Tetragonal Sr2RuZnO6 from first principles

The starting structure is a calculated one from the Open Quantum Materials Database.

The geometry is from r2SCAN (our DFT code, 500 eV cutoff) under symmetry constraints. Values from PBEsol (our DFT code) and the machine-learned potential SevenNet-0 follow a separate relaxation.

Computing times, on virtual CPUs of a shared AMD EPYC server
Method | k-points | One run
r2SCAN (our DFT code) | 8×8×8 | 66 s on 2 CPUs
r2SCAN (VASP) | 8×8×8 | not given
PBEsol (our DFT code) | 8×8×8 | 66 s on 1 CPU
r2SCAN+rVV10 (our DFT code) | 8×8×8 | 67 s on 1 CPU
OFR2 (VASP) | 8×8×8 | not given
HSE06 (our DFT code) | 8×8×8 | 49 s on 16 CPUs
SevenNet-0 | n/a | under 1 s on 1 CPU
PBEsol+DMFT (w2dynamics) | 8×8×8 | not given
One run is the wall time to compute the 10-atom cell from scratch, at fixed geometry with those k-points, plus any analysis of its bands, orbitals and charges, which differs between methods. DMFT's k-points and times are for primitive cells, which can have fewer atoms, and one run covers its bands and all the iterations of its loop.

r2SCAN tends to overstate a metal's moments. r2SCAN often misses the gap of magnetic compounds like this one. The density of states is a broadened average over interpolated bands, and can be 20% or more from the value at the Fermi level itself. Bulk Sr2RuZnO6 was computed with parallel spins. At its relaxed geometry under PBEsol, the lower of two antiparallel starts ends about 20 meV per magnetic atom higher, and no other order was tried.

{"space_group": "I4/m (No. 87)", "abc_angstrom": [5.521, 5.521, 8.013], "angles": [90, 90, 90], "sites": [["O", "4e", 0, 0, 0.2597], ["O", "8h", 0.2189, 0.299, 0], ["Zn", "2a", 0, 0, 0], ["Sr", "4d", 0, 0.5, 0.25], ["Ru", "2b", 0, 0, 0.5]]}

At 0 K, PBEsol finds almost no stiffness against one strain.

Property | r2SCAN | PBEsol | SevenNet-0
Formation energy (eV/atom) | −2.074 | −1.927 | −1.863
Spin moment per atom (μB) | 0.20 | 0.20 | n/a
Volume per atom (Å³) | 12.21 | 12.05 | 12.66
Density of states at E_F (states/eV per atom) | 0.41 | 0.43 | n/a
Highest phonon at Γ (cm⁻¹) | n/a | 738 | 684

It has no band gap in r2SCAN, and the states at the Fermi level are mainly O p and Ru d. Dynamical mean-field theory (PBEsol+DMFT in w2dynamics; U = 4.8 eV and J = 0.62 eV on Ru d; a static U of 8 eV on O p) describes the paramagnet at 600 K. Such results depend on U and J, and some true Mott insulators stay metals. The paramagnet is a bad metal, in which d electrons of Ru scatter too strongly to form quasiparticles, so it has no mass enhancement. It has unscreened d moments of up to 1.4 μB.